Computed properties of Ba2CoPtN (P4/mmm)

Ba2CoPtN was derived from Ca2CoPtN (P4/mmm) by replacing Ca by Ba.

How was it computed?
r2SCAN: meta-GGA DFT (our DFT code), gave the structure
HSE06: hybrid DFT (our DFT code), relaxed for itself
PBEsol: plane-wave DFT (our DFT code), relaxed for itself

Computing times, on virtual CPUs of a shared Intel Xeon server
Method | k-points | One run
r2SCAN (our DFT code) | 7×7×11 | 63 s on 1 CPU
r2SCAN (VASP) | 7×7×11 | not given
PBEsol (our DFT code) | 7×7×11 | 45 s on 1 CPU
revTPSS (VASP) | 7×7×11 | not given
TM (VASP) | 7×7×11 | not given
HSE06 (our DFT code) | 6×6×9 | 78 s on 4 CPUs
HSEsol (our DFT code) | 6×6×9 | 77 s on 4 CPUs
RPA@r2SCAN (VASP) | n/a | not given
PBEsol+DMFT (w2dynamics) | 12×8×8 | not given
One run is the wall time to compute the 5-atom cell from scratch, at fixed geometry with those k-points, plus any analysis of its bands, orbitals and charges, which differs between methods. The RPA's time for a cell covers about twenty starts of its program, on the primitive cell and several k-meshes, which count as one run. DMFT's k-points and times are for primitive cells, which can have fewer atoms, and one run covers its bands and all the iterations of its loop.

A machine-learned potential finds that this structure, once disturbed, distorts and gains at least 11 meV per atom. The properties listed below are for a state without spin. A further run found that under PBEsol a magnetic state lies lower, so the missing moment comes from the set-up and isn't that functional's prediction. Bulk Ba2CoPtN was computed without spin, since parallel spins gain little or nothing in it. At its relaxed geometry under PBEsol, an antiparallel start keeps its moments and ends about 20 meV per magnetic atom lower, so the moment, gap and stability given are not the ground state's. HSE06 tends to make a metal's bands too wide and its moments too large, so a GGA is often nearer to measurement. The density of states is a broadened average over interpolated bands, and can be 20% or more from the value at the Fermi level itself.

What does the calculation predict?
Property | Method and value
Formation energy (eV/atom) | r2SCAN gives −0.545, HSE06 gives −0.369, PBEsol gives −0.516
Volume per atom (Å³) | r2SCAN gives 22.61, HSE06 gives 22.52, PBEsol gives 21.73
Bulk modulus (GPa) | r2SCAN gives 73, HSE06 gives 71, PBEsol gives 77
Density of states at E_F (states/eV per atom) | r2SCAN gives 0.43, HSE06 gives 0.30, PBEsol gives 0.44
Shear modulus (GPa) | r2SCAN gives 31, HSE06 gives 29, PBEsol gives 32

It has no band gap in r2SCAN. It has none in HSE06 or HSEsol either. Dynamical mean-field theory (PBEsol+DMFT in w2dynamics; U = 8.1 eV and J = 0.88 eV on Co d; a static U of 6 eV on N p) describes the paramagnet at 600 K. Such results depend on U and J, and some true Mott insulators stay metals. The paramagnet is a bad metal, in which d electrons of Co scatter too strongly to form quasiparticles, so it has no mass enhancement. It has unscreened d moments of up to 1.7 μB.

What is known of its stability?
At 0 K, PBEsol finds no imaginary vibration at the zone centre, though the machine-learned potential PET-OMat-S finds it unstable, with imaginary vibration in a supercell of 80 atoms (down to 37i cm⁻¹). The RPA's numerical error is about 5 meV per atom in a crystal with a clear gap and 15 in one without, or at times three times that, so it doesn't resolve smaller differences. Its formation energies count from magnetic elements whose own energies can be 0.1 to 0.2 eV per atom off. In RPA@r2SCAN (VASP), at the r2SCAN geometry, this crystal's formation energy from the elements is −0.522 eV/atom.

Where are the atoms?
data_Ba2CoPtN
_symmetry_space_group_name_H-M 'P4/mmm'
_symmetry_Int_Tables_number 123
_cell_length_a 5.685
_cell_length_b 5.685
_cell_length_c 3.497
_cell_angle_alpha 90
_cell_angle_beta 90
_cell_angle_gamma 90
loop_
_atom_site_label
_atom_site_fract_x
_atom_site_fract_y
_atom_site_fract_z
N1 0 0 0.5
Ba1 0 0.5 0.5
Co1 0 0 0
Pt1 0.5 0.5 0